Relaxed structures: CaLa2Zn

Films of CaLa2Zn with (001) faces were cut to different thicknesses. Each has the bulk's composition, and bare surfaces. Indices refer to the conventional cell of the ordered crystal (Immm). The in-plane lattice was held at the bulk's, and all atoms relaxed.

CaLa2Zn (Immm), relaxed in N12 (VASP):
{"group": "Immm", "cell": {"a": 3.656, "b": 5.466, "c": 12.43}, "sites": [["Ca", "2a", 0, 0, 0], ["La", "4j", 0, 0.5, 0.2067], ["Zn", "2c", 0, 0, 0.5]]}

CaLa2Zn (Immm), relaxed in r2SCAN+SOC (our DFT code):
{"group": "Immm", "cell": {"a": 3.697, "b": 5.454, "c": 12.514}, "sites": [["Ca", "2a", 0, 0, 0], ["La", "4j", 0, 0.5, 0.2057], ["Zn", "2c", 0, 0, 0.5]]}

The (001) surface of CaLa2Zn (Immm), 6.1 Å film, relaxed in r2SCAN (our DFT code):
4
Lattice="3.6919 0 0 0 5.4526 0 0 0 18.11" pbc="T T F"
La 1.846 0 6.641
Zn 0 0 9.055
Ca 1.846 2.726 9.055
La 1.846 0 11.469

The (001) surface of CaLa2Zn (Immm), 6.1 Å film, relaxed in PBEsol (our DFT code):
4
Lattice="3.6 0 0 0 5.3953 0 0 0 18.11" pbc="T T F"
La 1.8 0 6.659
Zn 0 0 9.055
Ca 1.8 2.698 9.055
La 1.8 0 11.451

The (001) surface of CaLa2Zn (Immm), 6.1 Å film, relaxed in N12 (VASP):
4
Lattice="3.6562 0 0 0 5.466 0 0 0 18.11" pbc="T T F"
La 1.828 0 6.599
Zn 0 0 9.055
Ca 1.828 2.733 9.055
La 1.828 0 11.511

The (001) surface of CaLa2Zn (Immm), 6.1 Å film, relaxed in r2SCAN+SOC (our DFT code):
4
Lattice="3.6973 0 0 0 5.4543 0 0 0 18.11" pbc="T T F"
La 1.849 0 6.643
Zn 0 0 9.055
Ca 1.849 2.727 9.055
La 1.849 0 11.467

The (001) surface of CaLa2Zn (Immm), 12.3 Å film, relaxed in N12 (VASP):
8
Lattice="3.6562 0 0 0 5.466 0 0 0 24.2416" pbc="T T F"
La 1.828 0 6.526
Zn 0 0 9.006
Ca 1.828 2.733 9.029
La 1.828 0 11.552
La 0 2.733 12.69
Ca 0 0 15.213
Zn 1.828 2.733 15.235
La 0 2.733 17.715

The (001) surface of CaLa2Zn (Immm), 12.3 Å film, relaxed in r2SCAN+SOC (our DFT code):
8
Lattice="3.6973 0 0 0 5.4543 0 0 0 24.2416" pbc="T T F"
La 1.849 0 6.528
Zn 0 0 8.922
Ca 1.849 2.727 9.067
La 1.849 0 11.505
La 0 2.727 12.737
Ca 0 0 15.175
Zn 1.849 2.727 15.32
La 0 2.727 17.714

The (001) surface of CaLa2Zn (Immm), 18.4 Å film, relaxed in r2SCAN (our DFT code):
12
Lattice="3.6919 0 0 0 5.4526 0 0 0 30.3732" pbc="T T F"
La 1.846 0 6.453
Zn 0 0 8.864
Ca 1.846 2.726 9.005
La 1.846 0 11.455
La 0 2.726 12.614
Ca 0 0 15.187
Zn 1.846 2.726 15.187
La 0 2.726 17.759
La 1.846 0 18.918
Ca 1.846 2.726 21.368
Zn 0 0 21.509
La 1.846 0 23.92

The (001) surface of CaLa2Zn (Immm), 18.4 Å film, relaxed in PBEsol (our DFT code):
12
Lattice="3.6 0 0 0 5.3953 0 0 0 30.3732" pbc="T T F"
La 1.8 0 6.619
Zn 0 0 9.018
Ca 1.8 2.698 9.116
La 1.8 0 11.573
La 0 2.698 12.633
Ca 0 0 15.187
Zn 1.8 2.698 15.187
La 0 2.698 17.74
La 1.8 0 18.8
Ca 1.8 2.698 21.257
Zn 0 0 21.355
La 1.8 0 23.754

The (001) surface of CaLa2Zn (Immm), 18.4 Å film, relaxed in N12 (VASP):
12
Lattice="3.6562 0 0 0 5.466 0 0 0 30.3732" pbc="T T F"
La 1.828 0 6.512
Zn 0 0 8.993
Ca 1.828 2.733 9.018
La 1.828 0 11.524
La 0 2.733 12.61
Ca 0 0 15.187
Zn 1.828 2.733 15.187
La 0 2.733 17.763
La 1.828 0 18.849
Zn 0 0 21.381
Ca 1.828 2.733 21.355
La 1.828 0 23.861

The (001) surface of CaLa2Zn (Immm), 18.4 Å film, relaxed in r2SCAN+SOC (our DFT code):
12
Lattice="3.6973 0 0 0 5.4543 0 0 0 30.3732" pbc="T T F"
La 1.849 0 6.465
Zn 0 0 8.876
Ca 1.849 2.727 9.014
La 1.849 0 11.46
La 0 2.727 12.617
Ca 0 0 15.187
Zn 1.849 2.727 15.187
La 0 2.727 17.756
La 1.849 0 18.913
Ca 1.849 2.727 21.359
Zn 0 0 21.498
La 1.849 0 23.908
